Relaxed structures from a DFT study of P on Se's site in GeSe (Pnma)

They can include metastable forms and reference structures, such as a clean host or a free molecule. Learned potentials proposed many of the starting structures, and made any amorphous part.

A periodic cell (Ge24PSe23, charge -1), relaxed in r2SCAN+rVV10:
48
Lattice="0 -3.7969 -9.0978 0 -11.3908 0 -10.9665 0 -4.5489" pbc="T T T"
Se -9.25 -8.519 -11.47
Se -9.233 -12.33 -11.443
Se -9.205 -4.706 -11.434
Ge -6.725 -12.362 -10.78
Ge -6.776 -8.492 -10.814
Ge -6.696 -4.636 -10.775
Ge -1.3 -8.557 -9.582
Ge -1.366 -12.389 -9.527
Ge -1.397 -4.734 -9.533
Se -7.123 -10.407 -9.151
P -7.015 -2.816 -9.193
Se -3.885 -12.321 -9.111
Se -7.133 -6.602 -9.145
Se -3.908 -4.847 -9.101
Se -3.778 -8.581 -9.004
Ge -9.596 -10.426 -8.601
Ge -9.613 -6.62 -8.603
Ge -9.373 -2.821 -8.647
Ge -4.907 -2.896 -7.715
Ge -4.132 -10.507 -7.352
Ge -4.12 -6.683 -7.342
Se -9.26 -12.324 -6.927
Se -9.276 -8.517 -6.913
Se -9.285 -4.704 -6.937
Se -1.657 -10.487 -6.75
Se -1.639 -6.645 -6.747
Se -1.819 -2.865 -6.75
Ge -6.821 -12.284 -6.295
Ge -6.794 -8.491 -6.324
Ge -6.845 -4.687 -6.305
Ge -1.286 -12.449 -5.12
Ge -1.311 -8.564 -5.093
Ge -1.28 -4.66 -5.119
Se -7.138 -10.396 -4.634
Se -7.105 -6.599 -4.63
Se -7.141 -2.806 -4.628
Se -3.761 -12.38 -4.458
Se -3.761 -8.588 -4.459
Se -3.747 -4.795 -4.47
Ge -9.622 -10.428 -4.003
Ge -9.568 -6.651 -4.032
Ge -9.6 -2.799 -4.018
Ge -4.124 -10.511 -2.798
Ge -4.072 -6.684 -2.767
Ge -4.116 -2.907 -2.795
Se -1.66 -10.462 -2.138
Se -1.59 -6.687 -2.146
Se -1.638 -2.857 -2.142

A periodic cell (Ge24PSe23, charge +1), relaxed in r2SCAN+rVV10:
48
Lattice="0 -3.7969 -9.0978 0 -11.3908 0 -10.9665 0 -4.5489" pbc="T T T"
Se -9.378 -12.272 -11.657
Se -9.272 -8.54 -11.568
Se -8.888 -4.378 -11.202
Ge -6.968 -12.423 -10.964
Ge -6.814 -8.573 -10.788
Ge -6.173 -4.808 -10.449
P -7.704 -3.06 -9.683
Ge -1.407 -8.548 -9.56
Ge -1.425 -4.744 -9.565
Ge -1.451 -12.338 -9.55
Se -7.282 -10.516 -9.2
Se -3.904 -12.378 -8.968
Se -3.839 -8.57 -8.962
Se -7.162 -6.708 -9.036
Se -3.896 -4.755 -8.86
Ge -9.733 -10.453 -8.566
Ge -9.688 -6.624 -8.523
Ge -9.826 -2.832 -8.489
Ge -4.149 -10.475 -7.285
Ge -4.076 -6.739 -7.196
Ge -4.093 -2.815 -7.182
Se -9.349 -12.327 -6.868
Se -9.356 -8.529 -6.88
Se -1.641 -10.445 -6.781
Se -1.556 -6.651 -6.771
Se -9.362 -4.651 -6.777
Se -1.596 -2.855 -6.749
Ge -6.849 -12.281 -6.378
Ge -6.815 -8.48 -6.427
Ge -6.823 -4.634 -6.357
Ge -1.27 -12.322 -5.081
Ge -1.247 -8.549 -5.108
Ge -1.266 -4.734 -5.057
Se -7.077 -10.38 -4.695
Se -7.067 -6.57 -4.719
Se -7.074 -2.767 -4.612
Se -3.758 -12.382 -4.518
Se -3.73 -8.575 -4.505
Se -3.752 -4.778 -4.525
Ge -9.515 -3.031 -4.251
Ge -9.568 -6.616 -4.239
Ge -9.523 -10.479 -4.064
Ge -4.164 -10.488 -2.865
Ge -4.203 -2.904 -2.878
Ge -4.165 -6.685 -2.848
Se -1.718 -6.652 -2.152
Se -1.738 -10.462 -2.14
Se -1.775 -2.836 -2.11

A periodic cell (Ge24PSe23, atomic moments summing to 0.7 μB), relaxed in r2SCAN+rVV10:
48
Lattice="0 -3.7969 -9.0978 0 -11.3908 0 -10.9665 0 -4.5489" pbc="T T T"
Se -9.151 -12.32 -11.469
Se -9.198 -8.51 -11.479
Se -9.153 -4.714 -11.472
Ge -6.738 -8.472 -10.777
Ge -6.702 -12.392 -10.65
Ge -6.682 -4.558 -10.648
Ge -1.347 -12.379 -9.623
Ge -1.341 -8.574 -9.624
Ge -1.342 -4.778 -9.618
Se -7.155 -10.381 -9.117
Se -7.156 -6.583 -9.106
P -7.221 -2.793 -9.084
Se -3.798 -12.404 -8.984
Se -3.789 -8.609 -8.983
Se -3.8 -4.804 -8.995
Ge -9.652 -10.391 -8.632
Ge -9.653 -6.611 -8.631
Ge -9.571 -2.803 -8.639
Ge -4.12 -10.513 -7.302
Ge -4.111 -6.719 -7.306
Ge -4.108 -2.925 -7.3
Se -9.386 -12.297 -6.955
Se -9.356 -8.501 -6.932
Se -9.384 -4.7 -6.949
Se -1.64 -10.486 -6.722
Se -1.629 -6.686 -6.71
Se -1.628 -2.881 -6.721
Ge -6.912 -4.614 -6.465
Ge -6.909 -12.306 -6.436
Ge -6.86 -8.472 -6.381
Ge -1.341 -12.379 -5.022
Ge -1.343 -8.589 -5.026
Ge -1.322 -4.769 -5.028
Se -7.155 -10.41 -4.729
Se -7.147 -6.557 -4.736
Se -7.164 -2.788 -4.742
Se -3.836 -12.413 -4.496
Se -3.838 -8.599 -4.495
Se -3.814 -4.819 -4.5
Ge -9.582 -10.425 -4.017
Ge -9.566 -6.641 -4.041
Ge -9.596 -2.811 -4.02
Ge -4.239 -10.52 -2.832
Ge -4.22 -6.722 -2.819
Ge -4.224 -2.935 -2.826
Se -1.742 -10.487 -2.187
Se -1.726 -6.688 -2.191
Se -1.739 -2.88 -2.187

A periodic cell (Ge24PSe23, charge +1), relaxed in r2SCAN+rVV10:
48
Lattice="0 -3.7969 -9.0978 0 -11.3908 0 -10.9665 0 -4.5489" pbc="T T T"
Se -9.095 -12.342 -11.486
Se -9.156 -8.535 -11.492
Se -9.086 -4.724 -11.472
Ge -6.705 -8.468 -10.751
Ge -6.68 -12.389 -10.609
Ge -6.64 -4.552 -10.602
Ge -1.377 -12.384 -9.603
Ge -1.363 -8.585 -9.613
Ge -1.377 -4.774 -9.606
Se -7.183 -10.374 -9.103
Se -7.188 -6.58 -9.089
P -7.227 -2.784 -9.059
Se -3.833 -12.427 -8.966
Se -3.812 -8.626 -8.972
Se -3.832 -4.826 -8.973
Ge -9.606 -2.804 -8.674
Ge -9.7 -10.4 -8.643
Ge -9.704 -6.614 -8.641
Ge -4.164 -10.531 -7.297
Ge -4.153 -6.741 -7.295
Ge -4.156 -2.943 -7.284
Se -9.405 -12.316 -6.988
Se -9.375 -8.509 -6.954
Se -9.399 -4.7 -6.983
Se -1.688 -10.476 -6.71
Se -1.669 -6.677 -6.705
Se -1.676 -2.882 -6.707
Ge -6.935 -12.352 -6.478
Ge -6.938 -4.645 -6.484
Ge -6.888 -8.499 -6.409
Ge -1.36 -12.373 -5.024
Ge -1.362 -8.58 -5.029
Ge -1.334 -4.773 -5.025
Se -7.175 -10.437 -4.786
Se -7.164 -6.572 -4.778
Se -7.186 -2.804 -4.78
Se -3.86 -12.413 -4.499
Se -3.868 -8.613 -4.502
Se -3.831 -4.818 -4.492
Ge -9.589 -10.454 -4.004
Ge -9.573 -6.668 -4.038
Ge -9.609 -2.831 -3.998
Ge -4.286 -10.524 -2.852
Ge -4.263 -6.734 -2.842
Ge -4.247 -2.931 -2.838
Se -1.808 -10.48 -2.164
Se -1.788 -6.696 -2.163
Se -1.786 -2.886 -2.163

A periodic cell (Ge24PSe23, charge +1), relaxed in r2SCAN+rVV10:
48
Lattice="0 -3.7969 -9.0978 0 -11.3908 0 -10.9665 0 -4.5489" pbc="T T T"
Se -9.414 -8.48 -11.553
Se -9.318 -12.298 -11.539
Se -9.428 -4.663 -11.43
Ge -6.914 -8.359 -11.045
Ge -6.858 -12.335 -10.779
Ge -7.174 -4.43 -10.445
Ge -1.346 -12.383 -9.596
Ge -1.318 -8.567 -9.629
Ge -1.418 -4.745 -9.585
Se -7.085 -10.276 -9.339
Se -7.268 -6.572 -9.192
Se -3.799 -8.591 -9.052
Se -3.827 -12.396 -9.03
Se -3.895 -4.797 -9.046
P -7.39 -13.817 -8.891
Ge -9.47 -10.507 -8.697
Ge -9.821 -3.095 -8.736
Ge -9.736 -6.785 -8.481
Ge -4.145 -10.482 -7.382
Ge -4.176 -6.716 -7.364
Ge -4.195 -2.905 -7.362
Se -8.713 -12.55 -7.266
Se -9.223 -8.68 -6.858
Se -9.38 -4.789 -6.9
Se -1.689 -10.498 -6.759
Se -1.7 -6.67 -6.762
Se -1.719 -2.874 -6.749
Ge -6.849 -4.645 -6.339
Ge -6.722 -8.509 -6.24
Ge -6.252 -12.275 -5.983
Ge -1.373 -12.377 -5.081
Ge -1.338 -8.58 -5.09
Ge -1.379 -4.777 -5.081
Se -7.142 -6.561 -4.641
Se -7.033 -10.384 -4.472
Se -3.798 -8.592 -4.476
Se -3.816 -4.797 -4.464
Se -7.131 -2.824 -4.535
Se -3.845 -12.399 -4.42
Ge -9.619 -6.64 -4.153
Ge -9.554 -10.4 -4.118
Ge -9.645 -2.784 -4.118
Ge -4.151 -6.713 -2.797
Ge -4.156 -10.448 -2.748
Ge -4.154 -2.952 -2.745
Se -1.656 -10.475 -2.199
Se -1.665 -6.697 -2.186
Se -1.675 -2.852 -2.192

A periodic cell (Ge24PSe23, atomic moments summing to 0.7 μB), relaxed in r2SCAN+rVV10:
48
Lattice="0 -3.7969 -9.0978 0 -11.3908 0 -10.9665 0 -4.5489" pbc="T T T"
Se -9.148 -12.348 -11.455
Se -9.19 -8.527 -11.469
Se -9.131 -4.721 -11.46
Ge -6.723 -8.486 -10.785
Ge -6.695 -12.393 -10.669
Ge -6.657 -4.571 -10.665
Ge -1.342 -12.375 -9.586
Ge -1.334 -8.564 -9.604
Ge -1.371 -4.768 -9.586
Se -7.146 -10.392 -9.118
Se -7.148 -6.595 -9.123
P -7.135 -2.795 -9.091
Se -3.815 -12.392 -9.001
Se -3.795 -8.608 -8.984
Se -3.836 -4.816 -9
Ge -9.49 -2.819 -8.71
Ge -9.644 -10.415 -8.642
Ge -9.649 -6.614 -8.648
Ge -4.146 -10.52 -7.309
Ge -4.14 -6.727 -7.303
Ge -4.245 -2.921 -7.349
Se -9.367 -12.327 -6.991
Se -9.362 -8.512 -6.952
Se -9.364 -4.704 -6.99
Se -1.666 -10.47 -6.714
Se -1.653 -6.662 -6.72
Se -1.714 -2.871 -6.726
Ge -6.892 -12.323 -6.441
Ge -6.878 -8.489 -6.38
Ge -6.899 -4.672 -6.43
Ge -1.354 -12.379 -5.034
Ge -1.344 -8.558 -5.038
Ge -1.333 -4.735 -5.049
Se -7.163 -10.422 -4.733
Se -7.169 -6.588 -4.718
Se -7.16 -2.812 -4.737
Se -3.835 -12.386 -4.471
Se -3.825 -8.586 -4.474
Se -3.811 -4.799 -4.469
Ge -9.585 -10.445 -4.012
Ge -9.584 -6.66 -4.014
Ge -9.586 -2.824 -4.013
Ge -4.206 -10.496 -2.811
Ge -4.18 -6.703 -2.793
Ge -4.201 -2.905 -2.802
Se -1.727 -10.471 -2.161
Se -1.701 -6.68 -2.163
Se -1.722 -2.867 -2.167

A periodic cell (Ge24PSe23, charge -1), relaxed in r2SCAN+rVV10:
48
Lattice="0 -3.7969 -9.0978 0 -11.3908 0 -10.9665 0 -4.5489" pbc="T T T"
Se -9.239 -8.568 -11.556
Se -9.217 -12.364 -11.545
Se -9.196 -4.753 -11.53
Ge -6.706 -12.376 -10.907
Ge -6.758 -8.527 -10.924
Ge -6.688 -4.69 -10.898
Ge -1.274 -8.568 -9.615
Ge -1.344 -12.425 -9.546
Ge -1.387 -4.764 -9.543
Se -7.095 -10.437 -9.25
Se -7.127 -6.649 -9.253
P -7.002 -2.843 -9.337
Se -3.876 -12.337 -9.197
Se -3.896 -4.879 -9.188
Se -3.771 -8.606 -9.105
Ge -9.333 -2.849 -8.758
Ge -9.549 -10.472 -8.658
Ge -9.6 -6.667 -8.668
Ge -4.93 -2.911 -7.832
Ge -4.139 -10.52 -7.443
Ge -4.14 -6.717 -7.435
Se -9.182 -12.386 -7.008
Se -9.225 -8.564 -6.977
Se -9.24 -4.725 -7.031
Se -1.642 -10.503 -6.866
Se -1.64 -6.66 -6.855
Se -1.783 -2.888 -6.848
Ge -6.744 -8.536 -6.383
Ge -6.808 -4.743 -6.396
Ge -6.745 -12.326 -6.349
Ge -1.208 -12.455 -5.235
Ge -1.244 -8.58 -5.209
Ge -1.223 -4.691 -5.222
Se -7.086 -10.428 -4.688
Se -7.072 -6.629 -4.714
Se -7.098 -2.865 -4.71
Se -3.672 -12.408 -4.518
Se -3.671 -8.607 -4.506
Se -3.672 -4.821 -4.527
Ge -9.589 -10.471 -4.103
Ge -9.543 -6.692 -4.132
Ge -9.562 -2.847 -4.12
Ge -4.015 -10.54 -2.86
Ge -4.028 -2.932 -2.853
Ge -3.975 -6.71 -2.818
Se -1.574 -10.497 -2.174
Se -1.511 -6.71 -2.177
Se -1.565 -2.868 -2.185

A periodic cell (Ge24PSe23, charge -1), relaxed in r2SCAN+rVV10:
48
Lattice="0 -3.7969 -9.0978 0 -11.3908 0 -10.9665 0 -4.5489" pbc="T T T"
Ge -9.623 -14.228 -13.082
Se -9.271 -12.329 -11.424
Se -9.276 -8.524 -11.44
Se -9.234 -4.72 -11.427
Ge -6.81 -8.49 -10.79
Ge -6.777 -12.408 -10.701
Ge -6.731 -4.579 -10.689
Ge -1.355 -12.385 -9.558
Ge -1.342 -8.564 -9.571
Ge -1.372 -4.773 -9.555
Se -7.171 -10.401 -9.123
Se -7.167 -6.605 -9.11
P -7.087 -2.809 -9.088
Se -3.85 -12.366 -9.038
Se -3.825 -8.598 -8.992
Se -3.865 -4.847 -9.047
Ge -9.452 -2.837 -8.668
Ge -9.648 -10.434 -8.584
Ge -9.653 -6.632 -8.58
Ge -4.484 -2.926 -7.491
Ge -4.165 -10.511 -7.327
Ge -4.17 -6.721 -7.319
Se -9.337 -12.329 -6.921
Se -9.356 -8.532 -6.885
Se -9.34 -4.728 -6.915
Se -1.69 -10.488 -6.717
Se -1.687 -6.677 -6.718
Se -1.827 -2.878 -6.74
Ge -6.878 -12.294 -6.317
Ge -6.873 -8.494 -6.294
Ge -6.888 -4.684 -6.329
Ge -1.363 -12.424 -5.065
Ge -1.346 -4.715 -5.079
Ge -1.352 -8.577 -5.043
Se -7.166 -10.405 -4.613
Se -7.155 -6.603 -4.611
Se -7.183 -2.81 -4.635
Se -3.826 -8.593 -4.456
Se -3.818 -4.811 -4.455
Se -3.844 -12.393 -4.449
Ge -9.595 -6.652 -4.009
Ge -9.623 -2.81 -3.996
Ge -4.197 -10.507 -2.794
Ge -4.169 -6.705 -2.767
Ge -4.192 -2.918 -2.78
Se -1.713 -10.484 -2.142
Se -1.675 -6.678 -2.147
Se -1.695 -2.875 -2.147

A periodic cell (Ge48PSe47, atomic moments summing to 0.7 μB), relaxed in r2SCAN+rVV10:
96
Lattice="-10.9665 0 9.0978 10.9665 0 9.0978 0 11.3908 9.0978" pbc="T T T"
Se -1.601 0.958 2.327
Ge -1.308 2.84 4.039
P 3.836 0.979 4.577
Ge 1.481 0.978 5.035
Ge 1.365 4.786 5.075
Ge -4.14 0.957 6.306
Se 1.608 2.876 6.761
Se 1.618 6.687 6.781
Se -1.645 0.956 6.906
Se -1.627 4.747 6.898
Ge 4.107 2.86 7.271
Ge -1.374 2.846 8.603
Ge -1.347 6.651 8.59
Se 3.867 0.978 8.989
Se 3.875 4.766 9.022
Se -7.106 0.975 9.063
Se -3.877 2.859 9.176
Se 7.12 2.862 9.157
Se -3.853 6.655 9.159
Ge 1.364 0.977 9.603
Ge 1.382 4.788 9.612
Ge 1.378 8.599 9.649
Ge -9.603 0.98 9.672
Ge -4.164 0.958 10.879
Ge 6.856 0.961 10.852
Ge -4.144 4.757 10.876
Ge 6.855 4.752 10.866
Ge -4.109 8.557 10.855
Se 1.638 2.875 11.306
Se 1.642 6.68 11.331
Se -1.64 0.957 11.447
Se -9.288 2.869 11.351
Se -1.621 4.753 11.434
Se -1.599 8.556 11.428
Se 1.671 10.48 11.353
Ge 4.141 2.879 11.89
Ge -6.823 6.644 11.913
Ge 4.142 6.7 11.912
Ge -6.785 2.749 12.058
Ge 4.17 10.603 12.058
Ge -1.344 2.856 13.136
Ge -1.345 6.653 13.132
Ge -1.317 10.458 13.132
Se 3.877 0.976 13.591
Se -7.1 4.771 13.64
Se 3.876 4.77 13.597
Se -7.093 8.571 13.595
Se 3.869 8.57 13.637
Se -3.854 2.863 13.71
Se 7.139 2.854 13.709
Se -3.853 6.658 13.708
Se 7.116 6.654 13.712
Se -3.835 10.458 13.701
Ge 1.372 0.976 14.178
Ge 1.369 4.763 14.173
Ge 1.366 8.558 14.171
Ge -4.156 0.964 15.406
Ge 6.837 4.749 15.408
Ge -4.118 4.761 15.419
Ge -4.124 8.561 15.401
Ge 6.843 8.551 15.416
Se 1.642 2.87 15.878
Se 1.623 6.658 15.876
Se 1.607 10.469 15.855
Se -1.627 0.96 15.972
Se -1.612 4.759 15.984
Se -1.622 8.561 15.995
Se 9.35 8.552 15.979
Ge -6.841 6.681 16.443
Ge 4.129 6.668 16.442
Ge 4.107 10.494 16.368
Ge 4.147 2.871 16.468
Ge -6.819 10.472 16.469
Ge -1.339 2.852 17.678
Ge -1.347 6.658 17.692
Ge -1.371 10.455 17.704
Ge 9.627 10.456 17.677
Se 3.873 8.579 18.117
Se 3.874 4.773 18.152
Se -7.097 8.569 18.157
Se -3.854 6.657 18.268
Se -3.877 10.452 18.277
Se 7.119 10.454 18.25
Ge 1.384 4.749 18.747
Ge 1.382 8.558 18.714
Ge -4.148 8.553 19.98
Se 1.644 6.664 20.431
Se 1.642 10.471 20.403
Se -1.599 4.747 20.536
Se -1.626 8.554 20.543
Ge 4.143 10.467 20.989
Ge -1.342 6.651 22.236
Ge -1.35 10.45 22.242
Se -3.861 10.455 22.809
Ge 1.368 8.582 23.272
Se 1.643 10.473 24.976

A periodic cell (Ge48PSe47, charge +1), relaxed in r2SCAN+rVV10:
96
Lattice="-10.9665 0 9.0978 10.9665 0 9.0978 0 11.3908 9.0978" pbc="T T T"
Se -1.621 0.958 2.331
P 3.299 0.724 4.023
Ge -1.364 2.865 4.017
Ge 1.124 0.946 5.235
Ge 1.312 4.722 5.239
Ge -4.163 0.963 6.284
Se -1.656 0.959 6.888
Se 1.61 2.838 6.913
Se -1.628 4.751 6.906
Se 1.644 6.721 6.963
Ge 4.121 2.795 7.393
Ge -1.377 2.848 8.603
Ge -1.386 6.651 8.599
Se 3.842 0.911 9.107
Se -7.112 1.014 9.068
Se 7.113 2.848 9.13
Se 3.901 4.699 9.079
Se -3.88 2.855 9.154
Se -3.857 6.647 9.185
Ge 1.444 8.284 9.344
Ge 1.377 4.654 9.613
Ge 1.341 0.909 9.68
Ge -9.599 0.993 9.717
Ge -4.13 0.945 10.822
Ge 6.841 0.959 10.847
Ge 6.822 4.748 10.831
Ge -4.142 4.743 10.885
Ge -4.09 8.563 10.875
Se -9.421 2.987 11.244
Se 1.656 6.637 11.223
Se -1.64 0.944 11.424
Se 1.617 2.815 11.357
Se -1.64 4.734 11.439
Se -1.58 8.572 11.425
Se 1.985 10.86 11.672
Ge -6.974 2.763 11.86
Ge 4.127 2.822 11.899
Ge 4.165 6.62 11.887
Ge -6.861 6.573 11.985
Ge -1.358 6.651 13.12
Ge -1.389 10.461 13.15
Ge -1.412 2.841 13.151
Se 3.859 0.943 13.623
Se 3.842 4.737 13.576
Se -3.926 2.824 13.704
Se 7.103 2.859 13.694
Se -7.189 4.662 13.683
Se 7.11 6.639 13.704
Se -3.865 6.65 13.672
Se -7.122 8.499 13.671
Se 3.925 8.455 13.666
Se -3.896 10.454 13.688
Ge 1.386 8.57 14.122
Ge 1.364 0.968 14.173
Ge 1.34 4.758 14.164
Ge 6.834 4.741 15.403
Ge -4.141 4.758 15.381
Ge -4.148 8.546 15.38
Ge -4.114 0.99 15.487
Ge 6.808 8.474 15.457
Se 1.622 6.673 15.837
Se 1.623 2.87 15.869
Se -1.636 4.743 15.931
Se -1.645 8.551 15.93
Se 1.569 10.403 15.911
Se -1.618 0.946 15.971
Se 9.319 8.539 15.986
Ge 4.13 2.881 16.445
Ge 4.127 6.663 16.424
Ge 4.068 10.457 16.448
Ge -6.756 6.636 16.507
Ge -6.834 10.5 16.461
Ge -1.357 6.649 17.621
Ge -1.35 2.863 17.65
Ge -1.351 10.432 17.654
Ge 9.596 10.443 17.695
Se 3.852 4.786 18.133
Se 3.861 8.557 18.135
Se -3.865 6.646 18.226
Se -7.047 8.589 18.181
Se -3.856 10.436 18.231
Se 7.096 10.451 18.246
Ge 1.353 4.853 18.637
Ge 1.364 8.54 18.756
Ge -4.099 8.538 19.924
Se 1.624 6.645 20.436
Se -1.646 4.76 20.51
Se -1.615 8.544 20.519
Se 1.623 10.41 20.484
Ge 4.13 10.4 21.051
Ge -6.191 10.373 21.321
Ge -1.357 6.641 22.229
Ge -1.354 10.441 22.187
Se -3.891 10.441 22.885
Ge 1.354 8.563 23.347
Se 1.629 10.479 24.994

A periodic cell (Ge48PSe47, charge -1), relaxed in r2SCAN+rVV10:
96
Lattice="-10.9665 0 9.0978 10.9665 0 9.0978 0 11.3908 9.0978" pbc="T T T"
Se -1.624 0.944 2.31
Ge -1.358 2.835 4.016
P 3.904 0.951 4.432
Ge 1.54 0.953 5.042
Ge 1.34 4.739 5.073
Ge 5.98 0.939 5.882
Ge -4.148 0.941 6.303
Se 1.607 2.832 6.778
Se 1.586 6.636 6.785
Se -1.648 0.942 6.889
Se -1.64 4.743 6.88
Ge 4.075 2.848 7.374
Ge -1.397 2.845 8.589
Ge -1.391 6.681 8.553
Se -7.128 0.952 9.066
Se 3.82 0.953 9.077
Se 7.108 2.829 9.122
Se 3.856 4.75 9.064
Se -3.882 6.66 9.123
Se -3.9 2.847 9.159
Ge -9.641 0.948 9.647
Ge 1.341 4.75 9.642
Ge 1.344 8.559 9.641
Ge 1.312 0.948 9.653
Ge 6.837 0.943 10.816
Ge 6.832 4.697 10.823
Ge -4.138 8.574 10.817
Ge -4.162 0.943 10.859
Ge -4.159 4.758 10.86
Se -9.341 2.841 11.346
Se 1.589 2.852 11.348
Se 1.606 6.646 11.345
Se 1.625 10.449 11.347
Se -1.662 0.946 11.439
Se -1.643 4.753 11.426
Se -1.636 8.549 11.41
Ge -6.817 2.805 11.948
Ge 4.097 2.841 11.931
Ge -6.85 6.638 11.928
Ge 4.112 6.657 11.928
Ge 4.149 10.494 11.942
Ge -1.385 6.655 13.117
Ge -1.363 10.442 13.114
Ge -1.456 2.829 13.165
Se 3.796 0.952 13.632
Se -3.982 2.922 13.582
Se -7.125 4.748 13.633
Se 3.838 4.745 13.629
Se -7.128 8.546 13.628
Se 3.839 8.548 13.629
Se 7.091 2.832 13.696
Se 7.074 6.61 13.697
Se -3.889 6.668 13.697
Se -3.878 10.443 13.692
Ge 1.257 0.95 14.249
Ge 1.327 4.746 14.19
Ge 1.339 8.552 14.174
Ge -4.154 4.74 15.377
Ge 6.825 4.721 15.402
Ge 6.81 8.538 15.375
Ge -4.142 8.553 15.401
Se -1.722 0.95 15.909
Se 1.596 2.86 15.914
Se -1.644 4.723 15.916
Se 1.586 6.652 15.884
Se 9.322 8.559 15.911
Se 1.611 10.461 15.874
Se -1.64 8.537 15.979
Ge -6.869 6.649 16.437
Ge 4.096 6.645 16.433
Ge 4.108 2.85 16.459
Ge -6.86 10.444 16.462
Ge 4.078 10.45 16.476
Ge -1.343 2.763 17.573
Ge 9.623 10.522 17.567
Ge -1.393 6.599 17.654
Ge -1.398 10.433 17.691
Se 3.846 4.761 18.146
Se -3.884 6.616 18.225
Se -7.121 8.53 18.151
Se 3.854 8.541 18.158
Se 7.108 10.451 18.219
Se -3.9 10.428 18.261
Ge 1.343 4.731 18.737
Ge 1.337 8.538 18.741
Ge -4.155 8.514 19.962
Se 1.61 6.641 20.44
Se 1.589 10.435 20.446
Se -1.63 4.731 20.511
Se -1.639 8.528 20.525
Ge 4.097 10.454 21.03
Ge -1.388 6.625 22.219
Ge -1.456 10.454 22.263
Se -3.986 10.357 22.676
Ge 1.328 8.543 23.287
Se 1.596 10.428 25.01

A periodic cell (Ge24PSe23, charge -1), relaxed in r2SCAN+rVV10:
48
Lattice="0 -3.7969 -9.0978 0 -11.3908 0 -10.9665 0 -4.5489" pbc="T T T"
Se -9.224 -8.511 -11.451
Se -9.199 -12.319 -11.432
Se -9.182 -4.717 -11.425
Ge -6.762 -8.486 -10.781
Ge -6.721 -12.406 -10.664
Ge -6.688 -4.571 -10.656
Ge -1.315 -12.359 -9.571
Ge -1.304 -8.546 -9.594
Ge -1.335 -4.749 -9.577
Se -7.134 -10.391 -9.105
Se -7.135 -6.604 -9.101
Se -3.804 -12.354 -9.027
Se -3.781 -8.583 -8.999
Se -3.82 -4.808 -9.031
P -7.074 -2.803 -9.044
Ge -9.437 -2.824 -8.702
Ge -9.618 -10.426 -8.595
Ge -9.626 -6.625 -8.596
Ge -4.317 -2.898 -7.418
Ge -4.135 -10.489 -7.321
Ge -4.133 -6.701 -7.322
Se -9.334 -12.323 -6.94
Se -9.34 -8.523 -6.896
Se -9.354 -4.71 -6.941
Se -1.652 -10.459 -6.718
Se -1.648 -6.655 -6.731
Se -1.742 -2.861 -6.739
Ge -6.868 -12.289 -6.381
Ge -6.892 -4.662 -6.41
Ge -6.854 -8.482 -6.334
Ge -1.31 -12.385 -5.057
Ge -1.294 -4.719 -5.072
Ge -1.327 -8.55 -5.045
Se -7.133 -10.398 -4.659
Se -7.129 -6.581 -4.668
Se -7.134 -2.805 -4.692
Se -3.797 -8.575 -4.454
Se -3.767 -4.783 -4.46
Se -3.79 -12.375 -4.45
Ge -9.57 -10.425 -3.987
Ge -9.548 -6.643 -4.017
Ge -9.565 -2.797 -4.009
Ge -4.168 -10.492 -2.787
Ge -4.14 -6.681 -2.777
Ge -4.15 -2.896 -2.785
Se -1.676 -10.456 -2.156
Se -1.649 -6.666 -2.159
Se -1.663 -2.849 -2.163

A periodic cell (Ge24PSe23, charge +1), relaxed in r2SCAN+rVV10:
48
Lattice="0 -3.7969 -9.0978 0 -11.3908 0 -10.9665 0 -4.5489" pbc="T T T"
Ge -9.659 -14.273 -13.063
Ge -9.648 -10.484 -13.089
Ge -9.657 -6.664 -13.085
Se -9.142 -12.373 -11.435
Se -9.193 -8.564 -11.45
Se -9.134 -4.765 -11.444
Ge -6.713 -8.504 -10.835
Ge -6.7 -12.406 -10.681
Ge -6.671 -4.576 -10.692
Ge -1.327 -12.412 -9.635
Ge -1.341 -4.8 -9.638
Se -7.105 -10.405 -9.158
Se -7.095 -6.602 -9.171
P -7.1 -2.807 -9.117
Se -3.778 -12.442 -8.98
Se -3.761 -8.648 -8.983
Se -3.785 -4.855 -8.988
Ge -9.605 -10.428 -8.673
Ge -9.593 -6.625 -8.686
Ge -9.466 -2.829 -8.738
Ge -4.141 -10.557 -7.315
Ge -4.145 -6.766 -7.317
Ge -4.217 -2.969 -7.341
Se -9.334 -12.345 -7.024
Se -9.322 -8.526 -6.992
Se -9.322 -4.718 -7.028
Se -1.675 -10.511 -6.693
Se -1.673 -6.704 -6.696
Se -1.715 -2.921 -6.69
Ge -6.876 -12.347 -6.392
Ge -6.876 -4.715 -6.382
Ge -6.858 -8.528 -6.34
Ge -1.374 -12.419 -5.008
Ge -1.375 -8.604 -5.013
Ge -1.36 -4.797 -5.013
Se -7.236 -10.45 -4.717
Se -7.228 -6.627 -4.701
Se -7.226 -2.842 -4.725
Se -3.87 -12.433 -4.483
Se -3.87 -8.64 -4.482
Se -3.851 -4.846 -4.464
Ge -4.256 -10.549 -2.824
Ge -4.239 -6.762 -2.805
Ge -4.237 -2.942 -2.81
Se -1.769 -10.505 -2.195
Se -1.752 -6.726 -2.193
Se -1.752 -2.911 -2.197
Ge -1.319 -4.811 -0.554
